Relaxed structures: BaSi2

Superlattices of BaSi2 and CaSi2 were built with (0001) interfaces. Each has n planes of Ba and then n of Ca, and n was varied. Each stands free: its atoms and lattice relaxed, so the two kinds of layer share one in-plane lattice. The two pure crystals are given unstrained, in the same structure.

BaSi2 (P6/mmm), relaxed in r2SCAN (VASP):
{"group": "P6/mmm", "cell": {"a": 4.114, "c": 5.117}, "sites": [["Ba", "1a", 0, 0, 0], ["Si", "2d", "1/3", "2/3", 0.5]]}

BaSi2 (P6/mmm), relaxed in optPBE-vdW (VASP):
{"group": "P6/mmm", "cell": {"a": 4.211, "c": 5.041}, "sites": [["Ba", "1a", 0, 0, 0], ["Si", "2d", "1/3", "2/3", 0.5]]}

BaSi2 (P6/mmm), relaxed in rSCAN (GPAW):
{"group": "P6/mmm", "cell": {"a": 4.124, "c": 5.122}, "sites": [["Ba", "1a", 0, 0, 0], ["Si", "2d", "1/3", "2/3", 0.5]]}

BaSi2 (P6/mmm), relaxed in HSE06 (VASP):
{"group": "P6/mmm", "cell": {"a": 4.092, "c": 5.089}, "sites": [["Ba", "1a", 0, 0, 0], ["Si", "2d", "1/3", "2/3", 0.5]]}

BaSi2 (P6/mmm), relaxed in vdW-DF (SIESTA):
{"group": "P6/mmm", "cell": {"a": 4.303, "c": 5.075}, "sites": [["Ba", "1a", 0, 0, 0], ["Si", "2d", "1/3", "2/3", 0.5]]}

BaCaSi4 (P6/mmm), 1 + 1 superlattice, relaxed in PBEsol (GPAW):
{"group": "P6/mmm", "cell": {"a": 4.075, "c": 9.204}, "sites": [["Ba", "1b", 0, 0, 0.5], ["Ca", "1a", 0, 0, 0], ["Si", "4h", "1/3", "2/3", 0.2293]]}

BaCaSi4 (P6/mmm), 1 + 1 superlattice, relaxed in optPBE-vdW (VASP):
{"group": "P6/mmm", "cell": {"a": 4.158, "c": 9.308}, "sites": [["Ba", "1b", 0, 0, 0.5], ["Ca", "1a", 0, 0, 0], ["Si", "4h", "1/3", "2/3", 0.2293]]}

BaCaSi4 (P6/mmm), 1 + 1 superlattice, relaxed in LDA (Quantum ESPRESSO):
{"group": "P6/mmm", "cell": {"a": 4.029, "c": 9.097}, "sites": [["Ba", "1b", 0, 0, 0.5], ["Ca", "1a", 0, 0, 0], ["Si", "4h", "1/3", "2/3", 0.2281]]}

BaCaSi4 (P6/mmm), 1 + 1 superlattice, relaxed in rSCAN (GPAW):
{"group": "P6/mmm", "cell": {"a": 4.078, "c": 9.44}, "sites": [["Ba", "1b", 0, 0, 0.5], ["Ca", "1a", 0, 0, 0], ["Si", "4h", "1/3", "2/3", 0.2293]]}

BaCaSi4 (P6/mmm), 1 + 1 superlattice, relaxed in HSE06 (VASP):
{"group": "P6/mmm", "cell": {"a": 4.061, "c": 9.408}, "sites": [["Ba", "1b", 0, 0, 0.5], ["Ca", "1a", 0, 0, 0], ["Si", "4h", "1/3", "2/3", 0.2312]]}

BaCaSi4 (P6/mmm), 1 + 1 superlattice, relaxed in vdW-DF (SIESTA):
{"group": "P6/mmm", "cell": {"a": 4.232, "c": 9.395}, "sites": [["Ba", "1b", 0, 0, 0.5], ["Ca", "1a", 0, 0, 0], ["Si", "4h", "1/3", "2/3", 0.2291]]}

BaCaSi4 (P6/mmm), 2 + 2 superlattice, relaxed in r2SCAN (VASP):
{"group": "P6/mmm", "cell": {"a": 4.079, "c": 18.854}, "sites": [["Ba", "2e", 0, 0, 0.3629], ["Ca", "2e", 0, 0, 0.113], ["Si", "2c", "1/3", "2/3", 0], ["Si", "2d", "1/3", "2/3", 0.5], ["Si", "4h", "1/3", "2/3", 0.2282]]}

BaCaSi4 (P6/mmm), 2 + 2 superlattice, relaxed in PBEsol (GPAW):
{"group": "P6/mmm", "cell": {"a": 4.083, "c": 18.384}, "sites": [["Ba", "2e", 0, 0, 0.3631], ["Ca", "2e", 0, 0, 0.113], ["Si", "2c", "1/3", "2/3", 0], ["Si", "2d", "1/3", "2/3", 0.5], ["Si", "4h", "1/3", "2/3", 0.2277]]}

BaCaSi4 (P6/mmm), 2 + 2 superlattice, relaxed in optPBE-vdW (VASP):
{"group": "P6/mmm", "cell": {"a": 4.158, "c": 18.591}, "sites": [["Ba", "2e", 0, 0, 0.3627], ["Ca", "2e", 0, 0, 0.1129], ["Si", "2c", "1/3", "2/3", 0], ["Si", "2d", "1/3", "2/3", 0.5], ["Si", "4h", "1/3", "2/3", 0.2275]]}

CaSi2 (P6/mmm), unstable to distortion according to a learned potential, relaxed in r2SCAN (VASP):
{"group": "P6/mmm", "cell": {"a": 4.036, "c": 4.327}, "sites": [["Ca", "1a", 0, 0, 0], ["Si", "2d", "1/3", "2/3", 0.5]]}

CaSi2 (P6/mmm), unstable to distortion according to a learned potential, relaxed in optPBE-vdW (VASP):
{"group": "P6/mmm", "cell": {"a": 4.123, "c": 4.239}, "sites": [["Ca", "1a", 0, 0, 0], ["Si", "2d", "1/3", "2/3", 0.5]]}

CaSi2 (P6/mmm), unstable to distortion according to a learned potential, relaxed in HSE06 (VASP):
{"group": "P6/mmm", "cell": {"a": 4.03, "c": 4.328}, "sites": [["Ca", "1a", 0, 0, 0], ["Si", "2d", "1/3", "2/3", 0.5]]}
